Relaxed structures: RuN2

In RuN2, one N atom in 16 was replaced by H, F or Cl. All runs used one cell of 24 atoms, in which the atoms and the lattice relaxed.

RuN2 (Pnnm), relaxed in r2SCAN+rVV10:
{"group": "Pnnm", "cell": {"a": 4.063, "b": 4.878, "c": 2.697}, "sites": [["N", "4g", 0.1219, 0.4085, 0], ["Ru", "2a", 0, 0, 0]]}

H substituting for N in RuN2 (Pnnm), 1 in 16, relaxed in r2SCAN:
24
Lattice="4.0249 4.8484 0 4.1175 -4.9272 0 -4.0712 0.0394 -5.4266" pbc="T T T"
N -2.518 -0.459 -4.063
N 1.568 -0.492 -4.056
N -1.519 0.43 -4.063
N 2.56 0.393 -4.083
Ru 2.022 2.401 -4.085
Ru 2.107 -2.487 -4.002
N 0.537 -2.912 -2.789
N 3.6 -2.072 -2.709
Ru 4.105 -0.062 -2.711
Ru 0.034 -0.023 -2.716
N 3.553 2.816 -2.717
N 0.491 1.975 -2.637
N 1.553 -0.499 -1.364
N 5.639 -0.532 -1.37
N 2.552 0.39 -1.363
Ru 2.061 2.401 -1.424
Ru 2.068 -2.487 -1.341
N 6.631 0.354 -1.343
H 4.321 -2.568 0
N 3.452 -1.923 0
Ru 0.034 -0.032 0
Ru 4.07 -0.022 0
N 4.534 1.986 0
N 3.544 2.872 0

H substituting for N in RuN2 (Pnnm), 1 in 16, relaxed in PBEsol:
24
Lattice="3.8293 4.6539 0 4.2424 -4.9992 0 -4.0359 0.1727 -5.4016" pbc="T T T"
N 1.603 -0.617 -4.067
N -2.456 -0.433 -4.052
N 2.605 0.261 -4.064
Ru 2.107 -2.6 -4.031
N -1.434 0.44 -4.043
Ru 1.862 2.245 -4.048
N 0.567 -2.776 -2.775
N 3.573 -2.107 -2.684
Ru 4.13 -0.144 -2.702
Ru 0.094 0.029 -2.7
N 3.366 2.72 -2.718
N 0.36 2.05 -2.627
Ru 2.068 -2.581 -1.354
N 2.601 0.268 -1.359
Ru 1.9 2.226 -1.37
N 5.638 -0.79 -1.335
N 1.579 -0.605 -1.349
N 6.64 0.088 -1.337
H 4.297 -2.658 0
N 3.414 -1.974 0
Ru 4.103 -0.132 0
Ru 0.154 0.024 0
N 4.37 1.888 0
N 3.361 2.758 0

H substituting for N in RuN2 (Pnnm), 1 in 16, relaxed in r2SCAN+rVV10:
24
Lattice="4.0181 4.8393 0 4.1093 -4.9169 0 -4.0637 0.0388 -5.4035" pbc="T T T"
N 2.554 0.395 -4.064
Ru 2.02 2.396 -4.069
Ru 2.099 -2.483 -3.993
N -2.515 -0.462 -4.046
N 1.562 -0.493 -4.042
N -1.516 0.43 -4.046
N 0.536 -2.908 -2.775
N 3.59 -2.066 -2.7
Ru 4.095 -0.062 -2.701
Ru 0.031 -0.024 -2.702
N 3.545 2.812 -2.703
N 0.49 1.97 -2.629
N 1.549 -0.501 -1.358
N 5.626 -0.532 -1.362
N 2.547 0.392 -1.358
Ru 2.053 2.396 -1.411
Ru 2.065 -2.482 -1.334
N 6.618 0.356 -1.339
H 4.329 -2.568 0
N 3.452 -1.92 0
Ru 0.037 -0.026 0
Ru 4.063 -0.021 0
N 4.525 1.983 0
N 3.538 2.875 0

F substituting for N in RuN2 (Pnnm), 1 in 16, relaxed in r2SCAN:
24
Lattice="4.0401 4.8715 0 4.1166 -4.9357 0 -4.0784 0.0321 -5.5197" pbc="T T T"
N 2.546 0.408 -4.178
Ru 2.022 2.436 -4.175
N 1.555 -0.47 -4.095
N -2.578 -0.418 -4.107
N -1.543 0.444 -4.101
Ru 2.133 -2.483 -3.952
N 0.535 -2.908 -2.82
Ru 0.027 -0.003 -2.788
N 3.586 2.878 -2.774
N 3.624 -2.026 -2.746
Ru 4.105 -0.035 -2.732
N 0.497 1.996 -2.699
Ru 2.094 2.42 -1.568
N 1.5 -0.45 -1.412
N 5.634 -0.502 -1.424
N 2.536 0.412 -1.419
Ru 2.06 -2.467 -1.345
N 6.625 0.376 -1.342
F 4.937 -3.057 0
N 3.168 -1.719 0
Ru 4.004 -0.047 0
N 4.524 1.976 0
N 3.513 2.858 0
Ru 4.033 4.8 0

F substituting for N in RuN2 (Pnnm), 1 in 16, relaxed in PBEsol:
24
Lattice="4.0374 4.8442 0 4.109 -4.904 0 -4.0732 0.0299 -5.4393" pbc="T T T"
N -2.571 -0.426 -4.051
N 2.546 0.412 -4.107
Ru 2.02 2.422 -4.103
N 1.547 -0.477 -4.046
N -1.533 0.449 -4.043
Ru 2.125 -2.466 -3.91
N 0.534 -2.89 -2.772
N 3.609 -2.004 -2.705
Ru 0.021 0.002 -2.732
Ru 4.094 -0.028 -2.707
N 0.499 1.984 -2.667
N 3.574 2.87 -2.734
Ru 2.089 2.408 -1.53
N 1.502 -0.456 -1.389
N 5.62 -0.507 -1.393
N 2.54 0.419 -1.396
Ru 2.055 -2.452 -1.336
N 6.619 0.382 -1.332
F 4.897 -3.051 0
N 3.179 -1.703 0
Ru 4.019 -0.043 0
N 4.533 1.962 0
N 3.511 2.85 0
Ru 4.033 4.768 0

F substituting for N in RuN2 (Pnnm), 1 in 16, relaxed in r2SCAN+rVV10:
24
Lattice="4.0354 4.8638 0 4.1087 -4.9253 0 -4.0721 0.0308 -5.4921" pbc="T T T"
N 2.544 0.411 -4.153
Ru 2.021 2.432 -4.15
N 1.551 -0.471 -4.08
N -2.572 -0.422 -4.087
N -1.538 0.446 -4.081
Ru 2.125 -2.477 -3.94
N 0.532 -2.902 -2.804
Ru 0.024 -0.001 -2.769
N 3.578 2.877 -2.758
N 3.614 -2.018 -2.734
Ru 4.096 -0.031 -2.723
N 0.495 1.992 -2.688
Ru 2.088 2.417 -1.553
N 1.5 -0.452 -1.405
N 5.623 -0.502 -1.412
N 2.534 0.415 -1.411
Ru 2.058 -2.462 -1.342
N 6.616 0.38 -1.339
F 4.915 -3.057 0
N 3.172 -1.717 0
Ru 4.008 -0.046 0
N 4.521 1.972 0
N 3.51 2.857 0
Ru 4.031 4.792 0

Cl substituting for N in RuN2 (Pnnm), 1 in 16, relaxed in r2SCAN:
24
Lattice="4.0881 4.9287 0 4.1499 -4.9806 0 -4.119 0.026 -5.5887" pbc="T T T"
N 2.563 0.417 -4.245
Ru 2.026 2.474 -4.22
N 1.588 -0.451 -4.121
N -2.604 -0.425 -4.139
N -1.557 0.432 -4.141
Ru 2.185 -2.501 -3.953
N 0.565 -2.94 -2.827
Ru 0.052 -0.018 -2.849
N 0.534 2.015 -2.762
N 3.665 2.905 -2.842
N 3.695 -2.05 -2.747
Ru 4.171 -0.043 -2.739
Ru 2.154 2.453 -1.635
N 1.515 -0.451 -1.45
N 5.707 -0.477 -1.468
Ru 2.057 -2.48 -1.368
N 2.562 0.406 -1.448
N 6.682 0.391 -1.344
Cl 4.848 -3.023 0
N 3.172 -1.705 0
Ru 3.992 0.003 0
N 4.576 1.986 0
N 3.552 2.841 0
Ru 4.057 4.809 0

Cl substituting for N in RuN2 (Pnnm), 1 in 16, relaxed in PBEsol:
24
Lattice="4.0895 4.9075 0 4.1265 -4.9387 0 -4.108 0.0156 -5.4783" pbc="T T T"
N 1.563 -0.451 -4.068
N -2.584 -0.44 -4.067
N -1.542 0.438 -4.062
N 2.559 0.428 -4.137
Ru 2.032 2.467 -4.116
Ru 2.153 -2.473 -3.918
N 0.549 -2.925 -2.759
Ru 0.029 -0.013 -2.767
N 3.641 2.901 -2.778
N 3.659 -2.023 -2.701
Ru 4.137 -0.028 -2.711
N 0.531 1.998 -2.719
Ru 2.135 2.45 -1.56
Ru 2.051 -2.456 -1.362
N 1.524 -0.455 -1.412
N 5.671 -0.467 -1.41
N 2.566 0.423 -1.417
N 6.667 0.413 -1.342
Cl 4.778 -3.007 0
N 3.224 -1.706 0
Ru 4.035 0.011 0
N 4.595 1.977 0
N 3.567 2.839 0
Ru 4.063 4.788 0

Cl substituting for N in RuN2 (Pnnm), 1 in 16, relaxed in r2SCAN+rVV10:
24
Lattice="4.0866 4.9254 0 4.133 -4.9646 0 -4.1098 0.0196 -5.5495" pbc="T T T"
N 2.559 0.422 -4.204
Ru 2.028 2.475 -4.182
N -2.591 -0.431 -4.112
N 1.575 -0.45 -4.106
N -1.55 0.434 -4.114
Ru 2.167 -2.491 -3.941
N 0.556 -2.935 -2.801
Ru 0.042 -0.015 -2.816
N 3.651 2.906 -2.816
N 3.674 -2.039 -2.734
Ru 4.152 -0.035 -2.734
N 0.532 2.01 -2.748
Ru 2.143 2.454 -1.608
Ru 2.051 -2.47 -1.368
N 1.519 -0.451 -1.438
N 5.685 -0.469 -1.444
N 2.56 0.415 -1.436
N 6.669 0.402 -1.345
Cl 4.808 -3.015 0
N 3.195 -1.709 0
Ru 4.007 0.01 0
N 4.577 1.985 0
N 3.554 2.844 0
Ru 4.059 4.804 0
